Relaxed structures: Y2C

Films of Y2C with (11-20) faces were cut to different thicknesses. Each has the bulk's composition, and bare surfaces. The in-plane lattice was held at the bulk's, and all atoms relaxed.

Y2C (P-3m1), relaxed in r2SCAN:
{"group": "P-3m1", "cell": {"a": 3.598, "c": 6.246}, "sites": [["C", "1a", 0, 0, 0], ["Y", "2d", "1/3", "2/3", 0.2163]]}

Y2C (P-3m1), relaxed in PBEsol:
{"group": "P-3m1", "cell": {"a": 3.544, "c": 6.193}, "sites": [["C", "1a", 0, 0, 0], ["Y", "2d", "1/3", "2/3", 0.2164]]}

The (11-20) surface of Y2C (P-3m1), 3.5 Å film, relaxed in r2SCAN:
6
Lattice="6.2457 0 0 0 6.2316 0 0 0 14.7722" pbc="T T F"
Y 4.894 1.558 6.469
Y 1.352 4.674 6.469
C 0 0 7.386
C 0 3.116 7.386
Y 1.352 1.558 8.303
Y 4.894 4.674 8.303

The (11-20) surface of Y2C (P-3m1), 3.5 Å film, relaxed in PBEsol:
6
Lattice="6.193 0 0 0 6.1388 0 0 0 14.7722" pbc="T T F"
Y 4.851 1.535 6.462
Y 1.342 4.604 6.462
C 0 0 7.386
C 0 3.069 7.386
Y 1.342 1.535 8.31
Y 4.851 4.604 8.31

The (11-20) surface of Y2C (P-3m1), 5.3 Å film, relaxed in r2SCAN:
9
Lattice="6.2457 0 0 0 6.2316 0 0 0 16.5444" pbc="T T F"
Y 4.982 1.239 6.527
Y 1.264 4.993 6.527
C 0 3.116 6.727
C 0 0 8.272
Y 1.423 2.042 8.272
Y 4.822 4.189 8.272
C 0 3.116 9.817
Y 4.982 1.239 10.017
Y 1.264 4.993 10.017

The (11-20) surface of Y2C (P-3m1), 5.3 Å film, relaxed in PBEsol:
9
Lattice="6.193 0 0 0 6.1388 0 0 0 16.5444" pbc="T T F"
Y 4.914 1.207 6.573
Y 1.279 4.932 6.573
C 0 3.069 6.733
C 0 0 8.272
Y 1.423 2.022 8.272
Y 4.77 4.117 8.272
C 0 3.069 9.811
Y 4.914 1.207 9.971
Y 1.279 4.932 9.971

The (11-20) surface of Y2C (P-3m1), 7.1 Å film, relaxed in r2SCAN:
12
Lattice="6.2457 0 0 0 6.2316 0 0 0 18.3165" pbc="T T F"
Y 5.028 1.279 6.451
Y 1.218 4.953 6.451
C 0 3.116 6.982
C 0 0 7.976
Y 1.42 1.953 8.364
Y 4.826 4.279 8.364
Y 4.826 1.163 9.953
Y 1.42 5.068 9.953
C 0 3.116 10.341
C 0 0 11.334
Y 1.218 1.837 11.866
Y 5.028 4.395 11.866

The (11-20) surface of Y2C (P-3m1), 7.1 Å film, relaxed in PBEsol:
12
Lattice="6.193 0 0 0 6.1388 0 0 0 18.3165" pbc="T T F"
Y 4.969 1.242 6.497
Y 1.224 4.897 6.497
C 0 3.069 7.004
C 0 0 8.008
Y 1.418 1.934 8.385
Y 4.775 4.205 8.385
Y 4.775 1.135 9.932
Y 1.418 5.003 9.932
C 0 3.069 10.308
C 0 0 11.313
Y 1.224 1.827 11.82
Y 4.969 4.312 11.82

The (11-20) surface of Y2C (P-3m1), 8.9 Å film, relaxed in r2SCAN:
15
Lattice="6.2457 0 0 0 6.2316 0 0 0 20.0887" pbc="T T F"
Y 5.013 1.221 6.45
Y 1.232 5.011 6.45
C 0 3.116 6.759
C 0 0 8.114
Y 1.401 2.054 8.255
Y 4.845 4.177 8.255
Y 4.907 1.084 10.044
C 0 3.116 10.044
Y 1.339 5.147 10.044
Y 1.401 2.054 11.834
Y 4.845 4.177 11.834
C 0 0 11.975
C 0 3.116 13.329
Y 5.013 1.221 13.639
Y 1.232 5.011 13.639

The (11-20) surface of Y2C (P-3m1), 8.9 Å film, relaxed in PBEsol:
15
Lattice="6.193 0 0 0 6.1388 0 0 0 20.0887" pbc="T T F"
Y 4.957 1.188 6.511
Y 1.236 4.951 6.511
C 0 3.069 6.788
C 0 0 8.132
Y 1.392 2.028 8.29
Y 4.801 4.11 8.29
Y 4.86 1.051 10.044
C 0 3.069 10.044
Y 1.333 5.088 10.044
Y 1.392 2.028 11.798
Y 4.801 4.11 11.798
C 0 0 11.957
C 0 3.069 13.301
Y 4.957 1.188 13.578
Y 1.236 4.951 13.578
